Computed properties of K2NaYCl6 (R-3)

K2NaYCl6 was built from K3YCl6 (R-3) by replacing 33.3% of the K by Na in an ordered pattern.

How was it computed?
The geometry is from PBEsol (VASP, 450 eV cutoff) under symmetry constraints. Values from the hybrid HSE06 (VASP), the machine-learned potential PET-MAD-S 1.6+D3(BJ) and r2SCAN (GPAW) follow a separate relaxation.

Computing times, on virtual CPUs of a shared AMD EPYC server
Method | k-points | One run
PBEsol (VASP) | 4×4×4 | not given
r2SCAN (GPAW) | 4×4×4 | 6.4 min on 8 CPUs
DD-r2SCANH (VASP) | 3×3×3 | not given
HSE06 (VASP) | 2×2×2 | not given
PET-MAD-S 1.6+D3(BJ) | n/a | under 1 s on 1 CPU
One run is the wall time to compute the 10-atom cell from scratch, at fixed geometry with those k-points, plus any analysis of its bands, orbitals and charges, which differs between methods. One run of DD-r2SCANH (VASP) leaves out the run for its permittivity. Semilocal runs correct the energies, forces and stresses of HSE06 (VASP) for a coarse k-mesh, and a single run's time leaves them out.

The HSE06 k-mesh is coarse, which can put its gap about 0.05 eV off.

Where are the atoms?
Trigonal, R-3 (No. 148, hexagonal axes), with a = 7.440 Å, c = 17.870 Å
Cl 18f (0.0187, 0.4242, 0.2517)
Na 3a (0, 0, 0)
K 6c (0, 0, 0.2684)
Y 3b (0, 0, 1/2)

K has 6 Cl at 3.10 to 3.37 Å; Na has 6 Cl at 2.77 Å; Y has 6 Cl at 2.61 Å.

What is known of its stability?
At 0 K, PBEsol finds no imaginary vibration at the zone centre, though r2SCAN finds a vibration that is very soft or unstable.

What does the calculation predict?
Property | Method and value
Band gap (eV) | PBEsol gives 5.31, HSE06 gives 6.73, r2SCAN gives 5.89
Formation energy (eV/atom) | PBEsol gives −2.131, HSE06 gives −2.243, PET-MAD-S 1.6+D3(BJ) gives −2.486, r2SCAN gives −2.410
Volume per atom (Å³) | PBEsol gives 28.56, HSE06 gives 29.68, PET-MAD-S 1.6+D3(BJ) gives 28.13, r2SCAN gives 28.63
Mean static permittivity | PBEsol gives 9.2
Bulk modulus (GPa) | PBEsol gives 18
Harmonic-mean electron mass (m_e) | HSE06 gives 0.489
Long-wavelength refractive index | PBEsol gives 1.63

In PBEsol the gap is direct; the valence edge is mainly Cl p; the conduction edge is mainly Y d. The hybrid DD-r2SCANH in the program VASP disagrees on the band gap, giving 8.80 eV.